Relaxed structures: Nb3Pt

Hydrostatic pressure was applied to Nb3Pt. The atoms and the lattice relaxed at each pressure.

Nb3Pt (Pm-3n), relaxed in WC (ABINIT):
{"group": "Pm-3n", "cell": {"a": 5.142}, "sites": [["Nb", "6c", 0, 0.5, 0.25], ["Pt", "2a", 0, 0, 0]]}

Nb3Pt (Pm-3n), relaxed in LAK (VASP):
{"group": "Pm-3n", "cell": {"a": 5.262}, "sites": [["Nb", "6c", 0, 0.5, 0.25], ["Pt", "2a", 0, 0, 0]]}

Nb3Pt (Pm-3n), at 2 GPa, relaxed in PBEsol (VASP):
{"group": "Pm-3n", "cell": {"a": 5.112}, "sites": [["Nb", "6c", 0, 0.5, 0.25], ["Pt", "2a", 0, 0, 0]]}

Nb3Pt (Pm-3n), at 2 GPa, relaxed in LAK (VASP):
{"group": "Pm-3n", "cell": {"a": 5.244}, "sites": [["Nb", "6c", 0, 0.5, 0.25], ["Pt", "2a", 0, 0, 0]]}

Nb3Pt (Pm-3n), at 4 GPa, relaxed in PBEsol (VASP):
{"group": "Pm-3n", "cell": {"a": 5.097}, "sites": [["Nb", "6c", 0, 0.5, 0.25], ["Pt", "2a", 0, 0, 0]]}

Nb3Pt (Pm-3n), at 4 GPa, relaxed in LAK (VASP):
{"group": "Pm-3n", "cell": {"a": 5.228}, "sites": [["Nb", "6c", 0, 0.5, 0.25], ["Pt", "2a", 0, 0, 0]]}

Nb3Pt (Pm-3n), at 6 GPa, relaxed in PBEsol (VASP):
{"group": "Pm-3n", "cell": {"a": 5.083}, "sites": [["Nb", "6c", 0, 0.5, 0.25], ["Pt", "2a", 0, 0, 0]]}

Nb3Pt (Pm-3n), at 6 GPa, relaxed in LAK (VASP):
{"group": "Pm-3n", "cell": {"a": 5.212}, "sites": [["Nb", "6c", 0, 0.5, 0.25], ["Pt", "2a", 0, 0, 0]]}

Nb3Pt (Pm-3n), at 8 GPa, relaxed in PBEsol (VASP):
{"group": "Pm-3n", "cell": {"a": 5.07}, "sites": [["Nb", "6c", 0, 0.5, 0.25], ["Pt", "2a", 0, 0, 0]]}

Nb3Pt (Pm-3n), at 8 GPa, relaxed in WC (ABINIT):
{"group": "Pm-3n", "cell": {"a": 5.085}, "sites": [["Nb", "6c", 0, 0.5, 0.25], ["Pt", "2a", 0, 0, 0]]}

Nb3Pt (Pm-3n), at 8 GPa, relaxed in LAK (VASP):
{"group": "Pm-3n", "cell": {"a": 5.196}, "sites": [["Nb", "6c", 0, 0.5, 0.25], ["Pt", "2a", 0, 0, 0]]}

Nb3Pt (Pm-3n), at 8 GPa, relaxed in PBE (CP2K):
{"group": "Pm-3n", "cell": {"a": 5.123}, "sites": [["Nb", "6c", 0, 0.5, 0.25], ["Pt", "2a", 0, 0, 0]]}
